Relaxed structures from a DFT study of La on W's site in WSe2 (P63/mmc)

They can include metastable forms and reference structures, such as a clean host or a free molecule. Learned potentials proposed many of the starting structures, and made any amorphous part.

A periodic cell (LaSe36W17, charge -1, net moment 2 μB), relaxed in HSE06:
54
Lattice="9.9001 0 0 4.95 8.5737 0 0 0 13.1509" pbc="T T T"
Se 1.876 0.827 1.517
Se 8.03 0.827 1.521
Se 9.903 4.075 1.522
Se 4.956 0.929 1.567
Se 8.283 6.69 1.591
Se 11.529 6.691 1.572
Se 3.272 3.797 1.666
Se 6.625 3.802 1.667
Se 4.953 6.694 1.665
W 3.41 1.841 3.284
W 6.489 1.849 3.285
La 9.898 1.904 3.283
W 4.941 4.758 3.285
W 8.248 4.882 3.287
W 11.547 4.891 3.286
W 6.697 7.561 3.283
W 9.908 7.628 3.285
W 13.1 7.552 3.284
Se 3.272 3.796 4.904
Se 6.625 3.802 4.903
Se 4.955 6.694 4.904
Se 1.876 0.827 5.048
Se 8.032 0.827 5.048
Se 4.956 0.927 5.003
Se 8.282 6.692 4.979
Se 11.53 6.691 4.999
Se 9.903 4.073 5.051
Se 3.3 1.906 8.208
Se 6.599 1.906 8.208
Se 9.9 1.905 8.204
Se 4.949 4.763 8.202
Se 8.247 4.762 8.208
Se 11.551 4.762 8.207
Se 6.598 7.62 8.209
Se 9.899 7.622 8.21
Se 13.201 7.621 8.207
W 1.654 0.958 9.86
W 4.954 0.959 9.86
W 8.255 0.958 9.859
W 3.307 3.816 9.859
W 6.6 3.816 9.86
W 9.905 3.815 9.858
W 4.953 6.668 9.859
W 8.252 6.672 9.859
W 11.556 6.672 9.858
Se 3.3 1.906 11.512
Se 6.601 1.905 11.512
Se 9.9 1.905 11.514
Se 4.95 4.762 11.516
Se 8.248 4.762 11.509
Se 11.551 4.763 11.51
Se 6.598 7.619 11.51
Se 9.9 7.619 11.509
Se 13.201 7.62 11.51

A periodic cell (LaSe36W17, charge -2, net moment 1 μB), relaxed in HSE06:
54
Lattice="9.9001 0 0 4.95 8.5737 0 0 0 13.1509" pbc="T T T"
Se 1.875 0.831 1.507
Se 8.055 0.842 1.509
Se 9.905 4.072 1.508
Se 4.978 0.931 1.57
Se 8.268 6.684 1.626
Se 11.543 6.71 1.577
Se 3.255 3.787 1.681
Se 6.605 3.809 1.662
Se 4.95 6.673 1.66
W 3.416 1.809 3.284
W 6.513 1.865 3.284
La 9.896 1.904 3.284
W 4.931 4.752 3.285
W 8.243 4.833 3.284
W 11.523 4.911 3.285
W 6.651 7.579 3.285
W 9.919 7.638 3.285
W 13.128 7.565 3.285
Se 3.255 3.787 4.888
Se 6.606 3.809 4.906
Se 4.95 6.672 4.911
Se 8.269 6.683 4.944
Se 4.978 0.93 4.999
Se 11.543 6.709 4.993
Se 1.875 0.831 5.061
Se 8.056 0.841 5.06
Se 9.905 4.071 5.061
Se 3.301 1.906 8.208
Se 6.6 1.906 8.208
Se 9.9 1.906 8.203
Se 4.949 4.763 8.201
Se 8.246 4.762 8.207
Se 11.552 4.763 8.207
Se 6.597 7.619 8.208
Se 9.898 7.621 8.209
Se 13.202 7.622 8.206
W 1.654 0.957 9.86
W 4.955 0.958 9.86
W 8.256 0.958 9.859
W 3.307 3.816 9.859
W 6.599 3.816 9.86
W 9.904 3.815 9.859
W 4.953 6.668 9.859
W 8.252 6.671 9.859
W 11.556 6.673 9.859
Se 3.301 1.906 11.512
Se 6.601 1.906 11.513
Se 9.9 1.906 11.515
Se 4.949 4.762 11.518
Se 8.247 4.762 11.511
Se 11.552 4.763 11.511
Se 6.597 7.618 11.511
Se 9.899 7.619 11.51
Se 13.202 7.62 11.511

A periodic cell (LaSe36W17, charge -3), relaxed in HSE06:
54
Lattice="9.9001 0 0 4.95 8.5737 0 0 0 13.1509" pbc="T T T"
Se 1.837 0.836 1.511
Se 8.029 0.829 1.508
Se 9.889 4.032 1.512
Se 4.938 0.934 1.611
Se 8.248 6.67 1.634
Se 11.525 6.673 1.616
Se 3.278 3.801 1.676
Se 6.594 3.804 1.663
Se 4.939 6.672 1.664
W 3.348 1.849 3.294
W 6.507 1.868 3.292
La 9.869 1.884 3.297
W 4.939 4.76 3.294
W 8.234 4.815 3.293
W 11.522 4.83 3.293
W 6.635 7.578 3.295
W 9.889 7.618 3.293
W 13.124 7.561 3.295
Se 3.278 3.801 4.912
Se 6.596 3.804 4.921
Se 4.94 6.671 4.925
Se 4.94 0.932 4.975
Se 8.248 6.669 4.952
Se 11.525 6.672 4.97
Se 1.838 0.834 5.077
Se 8.031 0.828 5.078
Se 9.889 4.033 5.075
Se 3.301 1.906 8.213
Se 6.6 1.907 8.214
Se 9.901 1.906 8.209
Se 4.95 4.763 8.207
Se 8.247 4.763 8.213
Se 11.552 4.764 8.212
Se 6.598 7.62 8.213
Se 9.899 7.622 8.213
Se 13.202 7.622 8.212
W 1.655 0.957 9.867
W 4.955 0.958 9.868
W 8.256 0.958 9.867
W 3.308 3.816 9.867
W 6.6 3.816 9.868
W 9.905 3.816 9.867
W 4.954 6.668 9.867
W 8.252 6.671 9.867
W 11.556 6.672 9.867
Se 3.301 1.906 11.523
Se 6.602 1.905 11.523
Se 9.901 1.906 11.525
Se 4.95 4.762 11.528
Se 8.248 4.762 11.521
Se 11.552 4.763 11.521
Se 6.598 7.619 11.522
Se 9.9 7.619 11.521
Se 13.202 7.62 11.521

A periodic cell (LaSe36W17, charge -2, net moment 1 μB), relaxed in HSE06:
54
Lattice="9.9001 0 0 4.95 8.5737 0 0 0 13.1509" pbc="T T T"
Se 1.831 0.832 1.518
Se 8.016 0.809 1.517
Se 9.893 4.067 1.517
Se 4.92 0.924 1.594
Se 8.249 6.698 1.606
Se 11.531 6.67 1.623
Se 3.293 3.797 1.67
Se 6.637 3.782 1.68
Se 4.948 6.654 1.658
W 6.475 1.82 3.293
W 3.356 1.853 3.293
La 9.873 1.895 3.292
W 4.959 4.742 3.293
W 11.549 4.822 3.293
W 8.254 4.886 3.294
W 13.144 7.548 3.294
W 6.639 7.555 3.293
W 9.877 7.623 3.293
Se 3.293 3.796 4.916
Se 6.636 3.781 4.906
Se 4.948 6.653 4.929
Se 4.919 0.923 4.993
Se 8.25 6.697 4.98
Se 11.532 6.669 4.964
Se 1.83 0.831 5.067
Se 8.018 0.809 5.069
Se 9.894 4.065 5.068
Se 3.295 1.909 8.216
Se 6.594 1.909 8.217
Se 9.894 1.909 8.212
Se 4.945 4.766 8.21
Se 8.242 4.767 8.217
Se 11.547 4.766 8.215
Se 6.592 7.624 8.216
Se 9.894 7.624 8.216
Se 13.196 7.624 8.215
W 1.649 0.961 9.868
W 4.949 0.961 9.869
W 8.251 0.961 9.868
W 3.303 3.819 9.868
W 6.596 3.819 9.868
W 9.9 3.819 9.867
W 4.949 6.671 9.868
W 8.247 6.676 9.868
W 11.551 6.675 9.867
Se 3.294 1.909 11.521
Se 6.595 1.908 11.52
Se 9.894 1.909 11.524
Se 4.946 4.765 11.525
Se 8.242 4.766 11.518
Se 11.547 4.766 11.519
Se 6.592 7.623 11.52
Se 9.895 7.622 11.519
Se 13.196 7.622 11.519

A periodic cell (LaSe36W17, charge +1), relaxed in DD-RSH-CAM:
54
Lattice="9.9001 0 0 4.95 8.5737 0 0 0 13.1509" pbc="T T T"
Se 1.907 0.805 1.529
Se 8.011 0.815 1.542
Se 4.959 0.924 1.525
Se 9.902 4.111 1.526
Se 11.527 6.698 1.532
Se 8.301 6.7 1.573
Se 3.236 3.778 1.663
Se 6.636 3.799 1.676
Se 4.953 6.7 1.678
W 3.463 1.823 3.286
W 6.443 1.823 3.283
La 9.919 1.921 3.279
W 4.913 4.737 3.286
W 8.247 4.92 3.286
W 11.56 4.946 3.287
W 6.733 7.541 3.286
W 13.054 7.528 3.289
W 9.92 7.636 3.286
Se 3.237 3.776 4.91
Se 6.634 3.798 4.895
Se 4.955 6.701 4.895
Se 1.901 0.809 5.039
Se 8.015 0.817 5.026
Se 4.962 0.925 5.047
Se 9.901 4.109 5.042
Se 8.301 6.701 5
Se 11.524 6.697 5.042
Se 3.299 1.903 8.208
Se 6.599 1.904 8.207
Se 9.9 1.902 8.201
Se 4.948 4.762 8.202
Se 8.246 4.76 8.207
Se 11.551 4.761 8.206
Se 6.598 7.62 8.208
Se 9.9 7.621 8.209
Se 13.199 7.619 8.206
W 1.653 0.958 9.861
W 4.955 0.957 9.86
W 8.255 0.957 9.859
W 3.306 3.815 9.858
W 6.601 3.816 9.86
W 9.905 3.813 9.855
W 4.954 6.669 9.857
W 8.253 6.672 9.858
W 11.556 6.673 9.857
Se 3.299 1.906 11.511
Se 6.598 1.905 11.511
Se 9.897 1.906 11.516
Se 4.948 4.762 11.515
Se 8.248 4.762 11.508
Se 11.548 4.763 11.509
Se 6.596 7.619 11.51
Se 9.9 7.62 11.508
Se 13.2 7.62 11.51

A periodic cell (LaSe36W17, net moment 1 μB), relaxed in DD-RSH-CAM:
54
Lattice="9.9001 0 0 4.95 8.5737 0 0 0 13.1509" pbc="T T T"
Se 1.896 0.817 1.512
Se 8.019 0.823 1.528
Se 4.963 0.922 1.53
Se 9.903 4.097 1.517
Se 11.523 6.702 1.531
Se 8.284 6.69 1.591
Se 3.237 3.779 1.659
Se 6.614 3.8 1.673
Se 4.943 6.695 1.671
W 3.45 1.823 3.282
W 6.451 1.827 3.284
La 9.908 1.91 3.292
W 4.9 4.74 3.284
W 8.242 4.884 3.286
W 11.553 4.941 3.284
W 13.054 7.531 3.283
W 6.699 7.557 3.282
W 9.918 7.634 3.284
Se 3.236 3.777 4.907
Se 6.613 3.799 4.896
Se 4.944 6.695 4.896
Se 8.013 0.819 5.045
Se 4.962 0.921 5.036
Se 8.284 6.691 4.976
Se 11.525 6.701 5.037
Se 1.903 0.814 5.057
Se 9.903 4.102 5.059
Se 3.3 1.905 8.21
Se 6.599 1.905 8.209
Se 9.899 1.903 8.203
Se 4.949 4.761 8.202
Se 8.245 4.76 8.208
Se 11.551 4.761 8.208
Se 6.597 7.617 8.209
Se 9.898 7.62 8.21
Se 13.201 7.619 8.208
W 1.654 0.957 9.861
W 4.956 0.958 9.862
W 8.258 0.958 9.861
W 3.308 3.816 9.861
W 6.6 3.815 9.861
W 9.905 3.813 9.86
W 4.954 6.667 9.86
W 8.253 6.67 9.861
W 11.557 6.672 9.86
Se 3.299 1.905 11.513
Se 6.6 1.905 11.514
Se 9.899 1.904 11.518
Se 4.949 4.761 11.52
Se 8.246 4.76 11.512
Se 11.551 4.761 11.511
Se 6.596 7.616 11.513
Se 9.899 7.618 11.511
Se 13.201 7.619 11.512

A periodic cell (LaSe36W17, charge -1, net moment 2 μB), relaxed in DD-RSH-CAM:
54
Lattice="9.9001 0 0 4.95 8.5737 0 0 0 13.1509" pbc="T T T"
Se 1.883 0.823 1.508
Se 8.025 0.825 1.514
Se 9.903 4.082 1.51
Se 4.957 0.93 1.568
Se 8.282 6.69 1.586
Se 11.53 6.691 1.572
Se 3.273 3.798 1.667
Se 6.625 3.803 1.663
Se 4.953 6.693 1.661
W 3.409 1.837 3.284
W 6.49 1.849 3.285
La 9.903 1.906 3.283
W 4.945 4.76 3.285
W 8.245 4.884 3.286
W 11.544 4.893 3.285
W 6.698 7.555 3.283
W 9.905 7.627 3.285
W 13.101 7.554 3.284
Se 3.274 3.797 4.902
Se 6.624 3.803 4.907
Se 4.954 6.694 4.908
Se 4.956 0.928 5.002
Se 8.281 6.691 4.983
Se 11.531 6.691 4.998
Se 1.883 0.823 5.059
Se 8.026 0.825 5.055
Se 9.902 4.08 5.06
Se 3.3 1.906 8.206
Se 6.599 1.906 8.206
Se 9.899 1.905 8.201
Se 4.949 4.763 8.199
Se 8.246 4.762 8.205
Se 11.551 4.762 8.204
Se 6.597 7.619 8.206
Se 9.899 7.622 8.207
Se 13.201 7.62 8.204
W 1.654 0.958 9.86
W 4.954 0.958 9.86
W 8.256 0.958 9.859
W 3.307 3.816 9.859
W 6.6 3.816 9.86
W 9.905 3.814 9.859
W 4.954 6.668 9.859
W 8.252 6.672 9.859
W 11.556 6.672 9.858
Se 3.299 1.906 11.515
Se 6.6 1.906 11.515
Se 9.899 1.905 11.518
Se 4.949 4.762 11.52
Se 8.247 4.761 11.513
Se 11.551 4.762 11.513
Se 6.597 7.618 11.513
Se 9.9 7.619 11.512
Se 13.201 7.619 11.513

A periodic cell (LaSe36W17, charge -2, net moment 1 μB), relaxed in DD-RSH-CAM:
54
Lattice="9.9001 0 0 4.95 8.5737 0 0 0 13.1509" pbc="T T T"
Se 1.879 0.829 1.499
Se 8.052 0.84 1.502
Se 9.906 4.077 1.499
Se 4.977 0.93 1.564
Se 8.269 6.685 1.622
Se 11.542 6.71 1.571
Se 3.254 3.787 1.677
Se 6.607 3.808 1.66
Se 4.95 6.675 1.659
W 3.416 1.808 3.284
W 6.511 1.86 3.284
La 9.9 1.906 3.284
W 4.93 4.751 3.285
W 8.247 4.835 3.284
W 11.522 4.91 3.285
W 6.654 7.582 3.285
W 9.919 7.638 3.285
W 13.124 7.565 3.285
Se 3.254 3.786 4.892
Se 6.608 3.808 4.907
Se 4.95 6.674 4.912
Se 8.269 6.684 4.947
Se 4.978 0.929 5.005
Se 11.543 6.709 4.999
Se 1.879 0.829 5.069
Se 8.053 0.839 5.067
Se 9.906 4.076 5.07
Se 3.301 1.906 8.204
Se 6.6 1.906 8.204
Se 9.9 1.905 8.2
Se 4.948 4.762 8.197
Se 8.246 4.762 8.203
Se 11.551 4.763 8.203
Se 6.597 7.619 8.204
Se 9.898 7.62 8.205
Se 13.201 7.621 8.202
W 1.654 0.957 9.86
W 4.955 0.958 9.86
W 8.256 0.958 9.859
W 3.307 3.816 9.859
W 6.599 3.816 9.86
W 9.904 3.815 9.859
W 4.953 6.667 9.859
W 8.252 6.671 9.859
W 11.556 6.673 9.859
Se 3.3 1.905 11.516
Se 6.601 1.905 11.517
Se 9.9 1.905 11.519
Se 4.949 4.761 11.522
Se 8.246 4.761 11.515
Se 11.552 4.763 11.514
Se 6.597 7.618 11.515
Se 9.899 7.619 11.514
Se 13.201 7.62 11.515

A periodic cell (LaSe36W17, charge -3), relaxed in DD-RSH-CAM:
54
Lattice="9.9001 0 0 4.95 8.5737 0 0 0 13.1509" pbc="T T T"
Se 1.841 0.834 1.504
Se 8.026 0.828 1.5
Se 9.889 4.037 1.505
Se 4.939 0.933 1.606
Se 8.248 6.67 1.63
Se 11.524 6.674 1.611
Se 3.277 3.8 1.674
Se 6.596 3.803 1.661
Se 4.939 6.674 1.663
W 3.348 1.845 3.294
W 6.507 1.864 3.292
La 9.869 1.884 3.297
W 4.939 4.76 3.294
W 8.237 4.816 3.292
W 11.519 4.832 3.293
W 6.638 7.58 3.295
W 9.888 7.617 3.293
W 13.12 7.563 3.295
Se 3.277 3.8 4.913
Se 6.598 3.803 4.923
Se 4.94 6.673 4.928
Se 4.94 0.932 4.98
Se 8.249 6.669 4.956
Se 11.525 6.673 4.975
Se 1.842 0.832 5.085
Se 8.027 0.826 5.086
Se 9.89 4.038 5.083
Se 3.301 1.906 8.209
Se 6.6 1.906 8.21
Se 9.901 1.906 8.205
Se 4.949 4.763 8.202
Se 8.247 4.763 8.209
Se 11.552 4.764 8.207
Se 6.597 7.62 8.21
Se 9.898 7.621 8.209
Se 13.201 7.622 8.208
W 1.655 0.957 9.867
W 4.955 0.958 9.868
W 8.256 0.958 9.867
W 3.308 3.817 9.867
W 6.6 3.816 9.867
W 9.905 3.816 9.867
W 4.954 6.668 9.867
W 8.252 6.671 9.867
W 11.556 6.672 9.867
Se 3.3 1.906 11.527
Se 6.601 1.905 11.527
Se 9.901 1.906 11.529
Se 4.95 4.762 11.533
Se 8.248 4.762 11.525
Se 11.552 4.763 11.525
Se 6.598 7.619 11.526
Se 9.9 7.619 11.525
Se 13.201 7.62 11.525

A periodic cell (LaSe36W17, charge -2, net moment 1 μB), relaxed in DD-RSH-CAM:
54
Lattice="9.9001 0 0 4.95 8.5737 0 0 0 13.1509" pbc="T T T"
Se 1.835 0.83 1.511
Se 8.014 0.808 1.508
Se 9.893 4.073 1.508
Se 4.922 0.923 1.588
Se 8.25 6.697 1.602
Se 11.532 6.672 1.618
Se 3.291 3.796 1.668
Se 6.637 3.781 1.676
Se 4.947 6.655 1.657
W 3.358 1.847 3.293
W 6.476 1.82 3.293
La 9.871 1.899 3.292
W 4.96 4.741 3.293
W 11.545 4.824 3.293
W 8.254 4.885 3.294
W 6.642 7.556 3.293
W 9.878 7.623 3.293
W 13.141 7.551 3.294
Se 3.29 3.795 4.918
Se 6.637 3.78 4.91
Se 4.948 6.655 4.931
Se 4.921 0.922 4.998
Se 8.251 6.697 4.985
Se 11.533 6.67 4.969
Se 1.834 0.829 5.073
Se 8.016 0.808 5.078
Se 9.893 4.07 5.077
Se 3.294 1.909 8.212
Se 6.594 1.909 8.213
Se 9.894 1.909 8.208
Se 4.945 4.765 8.206
Se 8.242 4.767 8.213
Se 11.546 4.766 8.211
Se 6.591 7.623 8.212
Se 9.893 7.624 8.213
Se 13.196 7.623 8.211
W 1.649 0.961 9.868
W 4.949 0.962 9.869
W 8.251 0.961 9.868
W 3.303 3.819 9.868
W 6.596 3.819 9.868
W 9.901 3.819 9.867
W 4.949 6.671 9.868
W 8.247 6.676 9.868
W 11.551 6.675 9.867
Se 3.294 1.909 11.525
Se 6.595 1.908 11.524
Se 9.894 1.909 11.527
Se 4.945 4.764 11.53
Se 8.242 4.766 11.522
Se 11.547 4.766 11.523
Se 6.591 7.622 11.524
Se 9.895 7.622 11.523
Se 13.196 7.622 11.523
